Relaxed structures: Pd3NiGe4

One point defect at a time was put into Pd3NiGe4: Pd-on-Ni antisite; Pd vacancy (site 2 of 3); Pd vacancy (site 3 of 3). The perfect cell has 32 atoms. Its lattice was held, and the atoms relaxed.

Pd3NiGe4 (Pm), relaxed in r2SCAN:
{"group": "Pm", "cell": {"a": 5.689, "b": 3.523, "c": 6.166, "beta": 90.06}, "sites": [["Ge", "1a", 0.1756, 0, 0.6247], ["Ge", "1a", 0.6881, 0, 0.2632], ["Ge", "1b", 0.2945, 0.5, 0.1047], ["Ge", "1b", 0.8213, 0.5, 0.785], ["Ni", "1a", 0.9995, 0, 0.9991], ["Pd", "1a", 0.5026, 0, 0.8862], ["Pd", "1b", 0.4958, 0.5, 0.5012], ["Pd", "1b", 0.9917, 0.5, 0.3815]]}

Pd3NiGe4 (Pm), relaxed in PBEsol:
{"group": "Pm", "cell": {"a": 5.663, "b": 3.509, "c": 6.107, "beta": 90.1}, "sites": [["Ge", "1a", 0.175, 0, 0.6227], ["Ge", "1a", 0.6861, 0, 0.2647], ["Ge", "1b", 0.2961, 0.5, 0.1032], ["Ge", "1b", 0.8221, 0.5, 0.7866], ["Ni", "1a", 0.0013, 0, 0.0019], ["Pd", "1a", 0.5047, 0, 0.8839], ["Pd", "1b", 0.4938, 0.5, 0.5033], ["Pd", "1b", 0.9899, 0.5, 0.3792]]}

A neutral Pd-on-Ni antisite in Pd3NiGe4 (Pm), 32-atom cell, relaxed in r2SCAN:
32
Lattice="-5.6769 0 -6.1712 5.7009 0 -6.1616 -5.6889 -7.0463 -0.0048" pbc="T T T"
Pd 0.027 0 -12.314
Ge -3.938 -5.241 -11.645
Ge -1.74 -3.518 -10.722
Pd -5.721 -5.276 -9.968
Pd -0.032 -1.77 -9.963
Pd -2.861 -5.272 -9.248
Pd -2.853 -1.803 -9.232
Ge -4.687 -3.519 -8.478
Ge 1.009 0 -8.479
Ge -6.693 -5.286 -7.49
Ge -1.021 -5.23 -7.543
Ge -1.004 -1.76 -7.486
Pd -2.819 -3.535 -6.876
Pd -2.817 0 -6.869
Pd 2.867 0 -6.877
Ni -5.672 -3.522 -6.175
Ni 0.017 -3.524 -6.17
Ni 0 0 -6.169
Ge -4.003 -5.292 -5.535
Ge -3.95 -1.806 -5.479
Ge 1.686 -1.754 -5.53
Ge -1.752 -3.528 -4.556
Ge -1.774 0 -4.54
Ge 3.851 0 -4.477
Pd -5.728 -5.289 -3.834
Pd -0.039 -1.757 -3.829
Pd -2.865 -5.244 -3.066
Pd -2.873 -1.774 -3.082
Ge 1.06 0 -2.388
Ge -4.699 -3.527 -2.312
Ge -1.033 -1.816 -1.377
Pd -2.831 -3.512 -0.71

A neutral Pd-on-Ni antisite in Pd3NiGe4 (Pm), 32-atom cell, relaxed in PBEsol:
32
Lattice="-5.6484 0 -6.11 5.6766 0 -6.1044 -5.6625 -7.0179 -0.0028" pbc="T T T"
Pd 0.041 0 -12.184
Ge -3.909 -5.219 -11.542
Ge -1.74 -3.503 -10.61
Pd -5.701 -5.254 -9.881
Pd -0.038 -1.764 -9.879
Pd -2.856 -5.252 -9.146
Pd -2.848 -1.795 -9.13
Ge -4.665 -3.506 -8.406
Ge 1.005 0 -8.408
Ge -1.007 -5.212 -7.463
Ge -6.656 -5.266 -7.404
Ge -0.994 -1.752 -7.401
Pd -2.791 -3.52 -6.823
Pd -2.795 0 -6.817
Pd 2.872 0 -6.825
Ni -5.633 -3.506 -6.097
Ni 0.03 -3.512 -6.094
Ni 0.013 0 -6.091
Ge -3.972 -5.271 -5.489
Ge 1.69 -1.747 -5.487
Ge -3.923 -1.798 -5.435
Ge -1.754 -3.515 -4.503
Ge -1.775 0 -4.487
Ge 3.829 0 -4.426
Pd -5.711 -5.264 -3.81
Pd -0.049 -1.754 -3.807
Pd -2.862 -5.223 -3.023
Pd -2.87 -1.766 -3.039
Ge 1.046 0 -2.379
Ge -4.679 -3.512 -2.299
Ge -1.021 -1.806 -1.356
Pd -2.805 -3.498 -0.716

A neutral Pd vacancy (site 2 of 3) in Pd3NiGe4 (Pm), 32-atom cell, relaxed in r2SCAN:
31
Lattice="-5.6769 0 -6.1712 5.7009 0 -6.1616 -5.6889 -7.0463 -0.0048" pbc="T T T"
Ge -4.016 -5.285 -11.688
Ge -1.669 -3.595 -10.697
Pd -5.721 -5.285 -9.958
Pd -0.01 -1.835 -9.978
Pd -2.815 -5.285 -9.287
Pd -2.835 -1.805 -9.258
Ge -4.673 -3.493 -8.488
Ge 1.016 -0.03 -8.483
Ge -0.953 -5.285 -7.562
Ge -6.677 -5.285 -7.491
Ge -1.034 -1.794 -7.497
Pd -8.514 -7.032 -6.885
Pd -2.837 -6.934 -6.847
Pd -2.837 -3.635 -6.847
Ni -5.674 -3.485 -6.198
Ni -5.672 -0.026 -6.15
Ni 0.015 -0.038 -6.193
Ni 0.017 -3.497 -6.145
Ge -3.963 -1.773 -5.531
Ge 1.726 -1.75 -5.526
Ge -4.239 -5.285 -5.356
Ge -7.37 -6.974 -4.536
Ge -1.752 -3.5 -4.541
Ge 3.937 -0.023 -4.536
Pd -0.022 -1.688 -3.811
Pd -2.89 -5.285 -3.109
Pd -2.847 -1.718 -3.091
Ge -4.708 -6.927 -2.355
Ge -4.708 -3.642 -2.355
Ge -1.046 -1.729 -1.331
Pd -2.837 -3.538 -0.713

A neutral Pd vacancy (site 2 of 3) in Pd3NiGe4 (Pm), 32-atom cell, relaxed in PBEsol:
31
Lattice="-5.6484 0 -6.11 5.6766 0 -6.1044 -5.6625 -7.0179 -0.0028" pbc="T T T"
Ni 0.044 -0.021 -12.178
Ge -3.978 -5.263 -11.588
Ge -1.656 -3.591 -10.586
Pd -5.698 -5.263 -9.88
Pd -0.016 -1.816 -9.898
Pd -2.82 -5.263 -9.182
Pd -2.831 -1.804 -9.155
Ge -4.654 -3.481 -8.418
Ge 1.008 -0.028 -8.415
Ge -0.946 -5.263 -7.476
Ge -6.633 -5.263 -7.404
Ge -1.03 -1.802 -7.416
Pd -8.456 -7.005 -6.834
Pd -2.821 -6.892 -6.786
Pd -2.821 -3.635 -6.786
Ni -5.638 -3.456 -6.128
Ni 0.03 -3.488 -6.071
Ni 0.025 -0.053 -6.125
Ge -3.929 -1.76 -5.487
Ge 1.734 -1.749 -5.484
Ge -4.231 -5.263 -5.284
Ge -7.333 -6.935 -4.481
Ge -1.756 -3.487 -4.486
Ge 3.906 -0.022 -4.484
Pd -0.03 -1.693 -3.791
Pd -2.867 -5.263 -3.056
Pd -2.845 -1.704 -3.048
Ge -4.686 -6.903 -2.356
Ge -4.686 -3.623 -2.356
Ge -1.044 -1.707 -1.308
Pd -2.808 -3.522 -0.724

A neutral Pd vacancy (site 3 of 3) in Pd3NiGe4 (Pm), 32-atom cell, relaxed in r2SCAN:
31
Lattice="-5.6769 0 -6.1712 5.7009 0 -6.1616 -5.6889 -7.0463 -0.0048" pbc="T T T"
Ge -3.942 -5.285 -11.631
Ge -1.786 -3.629 -10.681
Pd -5.709 -5.285 -9.976
Pd -0.034 -1.781 -9.983
Pd -2.848 -1.836 -9.252
Ge -4.641 -7.026 -8.524
Ge -4.641 -3.544 -8.524
Ge -6.7 -5.285 -7.517
Ge -1.027 -5.285 -7.538
Ge -0.993 -1.764 -7.49
Pd -2.81 -7.011 -6.878
Pd -2.81 -3.559 -6.878
Pd -2.813 -0.02 -6.88
Ni -5.69 -7.031 -6.178
Ni 0.014 -7.03 -6.161
Ni -5.69 -3.539 -6.178
Ni 0.014 -3.539 -6.161
Ge -4.005 -5.285 -5.526
Ge -4.013 -1.785 -5.532
Ge 1.676 -1.738 -5.527
Ge -7.487 -6.94 -4.52
Ge -1.769 -3.497 -4.539
Ge 3.92 -0.026 -4.535
Pd -5.743 -5.285 -3.793
Pd -0.046 -1.742 -3.816
Pd -2.867 -5.285 -3.094
Pd -2.86 -1.687 -3.086
Ge -4.679 -3.515 -2.306
Ge 1.01 -0.008 -2.302
Ge -1.005 -1.76 -1.323
Pd -2.825 -3.503 -0.713

A neutral Pd vacancy (site 3 of 3) in Pd3NiGe4 (Pm), 32-atom cell, relaxed in PBEsol:
31
Lattice="-5.6484 0 -6.11 5.6766 0 -6.1044 -5.6625 -7.0179 -0.0028" pbc="T T T"
Ni -5.628 -6.999 -12.199
Ge -3.928 -5.263 -11.538
Ge -1.79 -3.619 -10.555
Pd -5.698 -5.263 -9.895
Pd -0.042 -1.774 -9.899
Pd -2.841 -1.818 -9.148
Ge -4.615 -6.99 -8.457
Ge -4.615 -3.536 -8.457
Ge -1.025 -5.263 -7.471
Ge -6.66 -5.263 -7.428
Ge -0.979 -1.752 -7.407
Pd -2.783 -6.987 -6.827
Pd -2.783 -3.54 -6.827
Pd -2.783 -0.016 -6.822
Ni -5.652 -7.001 -6.095
Ni -5.652 -3.526 -6.095
Ni 0.021 -3.528 -6.089
Ge -3.969 -5.263 -5.481
Ge -3.984 -1.773 -5.486
Ge 1.678 -1.736 -5.484
Ge -7.466 -6.908 -4.451
Ge -1.771 -3.483 -4.487
Ge 3.891 -0.026 -4.484
Pd -5.71 -5.263 -3.77
Pd -0.056 -1.735 -3.791
Pd -2.862 -5.263 -3.047
Pd -2.856 -1.691 -3.041
Ge -4.656 -3.499 -2.294
Ge 1.006 -0.01 -2.291
Ge -0.993 -1.757 -1.3
Pd -2.797 -3.493 -0.715
